Relaxed structures: CsAlH2

In CsAlH2, every Cs atom was replaced by Li, Na or K. Each began in the structure of CsAlH2, and the atoms and the lattice relaxed within its symmetry.

CsAlH2 (Cmcm), relaxed in WC (SIESTA):
{"group": "Cmcm", "cell": {"a": 5.904, "b": 12.718, "c": 4.858}, "sites": [["Al", "4c", 0, 0.4526, 0.75], ["Cs", "4c", 0, 0.1478, 0.75], ["H", "8g", 0.218, 0.3656, 0.75]]}

LiAlH2 (Cmcm), unstable to distortion according to a learned potential, relaxed in HSE06 (VASP):
{"group": "Cmcm", "cell": {"a": 4.624, "b": 10.565, "c": 4.376}, "sites": [["Al", "4c", 0, 0.4367, 0.75], ["H", "8g", 0.2385, 0.1706, 0.25], ["Li", "4c", 0, 0.1804, 0.75]]}

LiAlH2 (Cmcm), unstable to distortion according to a learned potential, relaxed in PBEsol (Quantum ESPRESSO):
{"group": "Cmcm", "cell": {"a": 4.528, "b": 10.423, "c": 4.319}, "sites": [["Al", "4c", 0, 0.4346, 0.75], ["H", "8g", 0.2303, 0.1738, 0.25], ["Li", "4c", 0, 0.173, 0.75]]}

LiAlH2 (Cmcm), unstable to distortion according to a learned potential, relaxed in r2SCAN (VASP):
{"group": "Cmcm", "cell": {"a": 4.608, "b": 10.531, "c": 4.362}, "sites": [["Al", "4c", 0, 0.4361, 0.75], ["H", "8g", 0.2385, 0.1711, 0.25], ["Li", "4c", 0, 0.1762, 0.75]]}

LiAlH2 (Cmcm), unstable to distortion according to a learned potential, relaxed in WC (SIESTA):
{"group": "Cmcm", "cell": {"a": 4.533, "b": 10.504, "c": 4.345}, "sites": [["Al", "4c", 0, 0.4346, 0.75], ["H", "8g", 0.2281, 0.1733, 0.25], ["Li", "4c", 0, 0.1706, 0.75]]}

NaAlH2 (Cmcm), relaxed in HSE06 (VASP):
{"group": "Cmcm", "cell": {"a": 4.946, "b": 11.379, "c": 4.473}, "sites": [["Al", "4c", 0, 0.4414, 0.75], ["H", "8g", 0.248, 0.1553, 0.25], ["Na", "4c", 0, 0.1636, 0.75]]}

NaAlH2 (Cmcm), relaxed in PBEsol (Quantum ESPRESSO):
{"group": "Cmcm", "cell": {"a": 4.87, "b": 11.235, "c": 4.471}, "sites": [["Al", "4c", 0, 0.4413, 0.75], ["H", "8g", 0.2424, 0.1569, 0.25], ["Na", "4c", 0, 0.1608, 0.75]]}

NaAlH2 (Cmcm), relaxed in r2SCAN (VASP):
{"group": "Cmcm", "cell": {"a": 4.91, "b": 11.278, "c": 4.462}, "sites": [["Al", "4c", 0, 0.4407, 0.75], ["H", "8g", 0.2469, 0.1566, 0.25], ["Na", "4c", 0, 0.1609, 0.75]]}

NaAlH2 (Cmcm), relaxed in WC (SIESTA):
{"group": "Cmcm", "cell": {"a": 4.893, "b": 11.243, "c": 4.497}, "sites": [["Al", "4c", 0, 0.4411, 0.75], ["H", "8g", 0.2417, 0.1578, 0.25], ["Na", "4c", 0, 0.1607, 0.75]]}

KAlH2 (Cmcm), relaxed in PBEsol (Quantum ESPRESSO):
{"group": "Cmcm", "cell": {"a": 5.341, "b": 12.03, "c": 4.648}, "sites": [["Al", "4c", 0, 0.4474, 0.75], ["H", "8g", 0.2378, 0.3562, 0.75], ["K", "4c", 0, 0.1526, 0.75]]}

KAlH2 (Cmcm), relaxed in r2SCAN (VASP):
{"group": "Cmcm", "cell": {"a": 5.432, "b": 12.143, "c": 4.669}, "sites": [["Al", "4c", 0, 0.4472, 0.75], ["H", "8g", 0.2327, 0.3576, 0.75], ["K", "4c", 0, 0.1528, 0.75]]}

KAlH2 (Cmcm), relaxed in WC (SIESTA):
{"group": "Cmcm", "cell": {"a": 5.357, "b": 12.059, "c": 4.666}, "sites": [["Al", "4c", 0, 0.4472, 0.75], ["H", "8g", 0.2387, 0.3552, 0.75], ["K", "4c", 0, 0.1531, 0.75]]}
